Tetragonal Rh5CoAl4 from first principles

The starting structure is a calculated one from the Alexandria database (agm003649744).

Method
Structure relaxed by PBEsol in a DFT program. Also run on that structure: the hybrid HSE06. Relaxed separately: the machine-learned potential PET-OMat-S and r2SCAN.

Computing times, on virtual CPUs of a shared AMD EPYC server
Method | k-points | One run
PBEsol | 10×10×2 | 57 s on 1 CPU
r2SCAN | 10×10×2 | 55 s on 1 CPU
HSE06 | 10×10×2 | 55 s on 8 CPUs
PET-OMat-S | n/a | under 1 s on 1 CPU
PBEsol+DMFT (w2dynamics) | 12×12×2 | not given
One run is the wall time to compute the 10-atom cell from scratch, at fixed geometry with those k-points, plus any analysis of its bands, orbitals and charges, which differs between methods. DMFT's k-points and times are for primitive cells, which can have fewer atoms, and one run covers its bands and all the iterations of its loop.

HSE06 tends to make a metal's bands too wide and its moments too large, so a GGA is often nearer to measurement. The density of states is a broadened average over interpolated bands, and can be 20% or more from the value at the Fermi level itself. Bulk Rh5CoAl4 was computed with parallel spins. At its relaxed geometry under PBEsol, one antiparallel start ends within 15 meV per magnetic atom, so the true order is left open.

Structure
Tetragonal, P4/mmm (No. 123), with a = 2.950 Å, c = 14.919 Å
Al 2g (0, 0, 0.1973), 2g (0, 0, 0.3993)
Co 1a (0, 0, 0)
Rh 1d (1/2, 1/2, 1/2), 2h (1/2, 1/2, 0.1015), 2h (1/2, 1/2, 0.3007)

Properties
Property | PBEsol | HSE06 | PET-OMat-S | r2SCAN
Formation energy (eV/atom) | −0.833 | n/a | −0.838 | −0.927
Spin moment per atom (μB) | 0.29 | 0.30 | n/a | 0.30
Volume per atom (Å³) | 12.99 | n/a | 13.42 | 13.14
Bulk modulus (GPa) | 217 | n/a | 195 | 210
Density of states at E_F (states/eV per atom) | 0.57 | 0.21 | n/a | 0.39
Shear modulus (GPa) | 107 | n/a | 95 | 103
Debye temperature from elasticity (K) | 495 | n/a | 468 | 487
Highest phonon at Γ (cm⁻¹) | 407 | n/a | 391 | 414

It has no band gap in PBEsol, and the states at the Fermi level are mainly Co d and Rh d. It has none in HSE06 either. Dynamical mean-field theory (PBEsol+DMFT in w2dynamics; U = 7.3 eV and J = 0.88 eV on Co d; U = 4.5 eV and J = 0.67 eV on Rh d) describes the paramagnet at 600 K. Such results depend on U and J. The paramagnet is a bad metal, in which d electrons of Co scatter too strongly to form quasiparticles, so it has no mass enhancement. It has unscreened d moments of up to 1.9 μB.

Stability
At 0 K, PBEsol finds no imaginary vibration at the zone centre, though PET-OMat-S finds it unstable, with imaginary vibration in a supercell of 40 atoms (down to 79i cm⁻¹).